Relaxed structures: LuWN3

In LuWN3, a fraction x of the W atoms was replaced by Mo. Every composition used one cell of 10 atoms with 2 of these sites, and the atoms and the lattice relaxed.

LuWN3 (R3c), relaxed in HSE06 (VASP):
{"group": "R3c", "cell": {"a": 5.471, "c": 13.963}, "sites": [["Lu", "6a", 0, 0, 0.0064], ["N", "18b", 0.0772, 0.3373, 0.2989], ["W", "6a", 0, 0, 0.2401]]}

LuWN3 (R3c), relaxed in TM (VASP):
{"group": "R3c", "cell": {"a": 5.482, "c": 13.938}, "sites": [["Lu", "6a", 0, 0, 0.007], ["N", "18b", 0.0744, 0.3387, 0.2987], ["W", "6a", 0, 0, 0.2398]]}

Lu2MoWN6 (R3), relaxed in PBEsol (GPAW):
{"group": "R3", "cell": {"a": 5.446, "c": 13.86}, "sites": [["Lu", "3a", 0, 0, 0.4933], ["Lu", "3a", 0, 0, 0.9915], ["Mo", "3a", 0, 0, 0.7591], ["N", "9b", 0.0043, 0.4075, 0.0345], ["N", "9b", 0.0052, 0.6003, 0.5352], ["W", "3a", 0, 0, 0.2608]]}

LuMoN3 (R3c), relaxed in PBEsol (GPAW):
{"group": "R3c", "cell": {"a": 5.444, "c": 13.907}, "sites": [["Lu", "6a", 0, 0, 0.0086], ["Mo", "6a", 0, 0, 0.2416], ["N", "18b", 0.0707, 0.3367, 0.2976]]}

LuMoN3 (R3c), relaxed in r2SCAN (VASP):
{"group": "R3c", "cell": {"a": 5.478, "c": 14.225}, "sites": [["Lu", "6a", 0, 0, 0.0111], ["Mo", "6a", 0, 0, 0.2428], ["N", "18b", 0.0678, 0.3348, 0.2964]]}
